Trigonal Hf3TaNb2C6 from first principles

The starting structure is that of HfNbC2 (R-3m), with 1/3 of the Nb replaced by Ta in one ordered arrangement.

Structure relaxed by PBE in the program GPAW. Relaxed separately: the machine-learned potential PET-MAD-S 1.6.

Computing times, on virtual CPUs of a shared server
Method | k-points | One run
PBE (GPAW) | 12×12×2 | 2.7 min on 4 CPUs
PET-MAD-S 1.6 | n/a | under 1 s on 1 CPU
One run is the wall time to compute the 12-atom cell from scratch, at fixed geometry with those k-points, plus any analysis of its bands, orbitals and charges, which differs between methods.

The density of states is a broadened average over interpolated bands, and can be 20% or more from the value at the Fermi level itself. The formation energy's elemental references include diamond-cubic C.

Trigonal, P-3m1 (No. 164), with a = 3.220 Å, c = 15.840 Å
C 2d (2/3, 1/3, 0.0799), 2d (1/3, 2/3, 0.4139), 2c (0, 0, 0.2528)
Nb 2d (2/3, 1/3, 0.3331)
Hf 2d (1/3, 2/3, 0.1672), 1b (0, 0, 1/2)
Ta 1a (0, 0, 0)

Property | PBE | PET-MAD-S 1.6
Formation energy (eV/atom) | −0.840 | −0.937
Volume per atom (Å³) | 11.86 | 11.74
Bulk modulus (GPa) | n/a | 249
Density of states within 0.4 eV of E_F (states/eV per atom) | 0.29 | n/a

It has no band gap in PBE.

At 0 K, PET-MAD-S 1.6 finds no imaginary vibration in a supercell of 48 atoms.